Relaxed structures: OICl

In OICl, every O atom was replaced by S or Se. Each began in the structure of OICl, and the atoms and the lattice relaxed within its symmetry.

SICl (R-3), relaxed in PBEsol (VASP):
{"group": "R-3", "cell": {"a": 17.101, "c": 7.608}, "sites": [["Cl", "18f", 0.0685, 0.2149, 0.8153], ["I", "18f", 0.0515, 0.4625, 0.1867], ["S", "18f", 0.008, 0.4152, 0.8612]]}

SeICl (R-3), relaxed in PBEsol (VASP):
{"group": "R-3", "cell": {"a": 17.814, "c": 7.833}, "sites": [["Cl", "18f", 0.0672, 0.2265, 0.8173], ["I", "18f", 0.0496, 0.4604, 0.183], ["Se", "18f", 0.0135, 0.42, 0.8485]]}
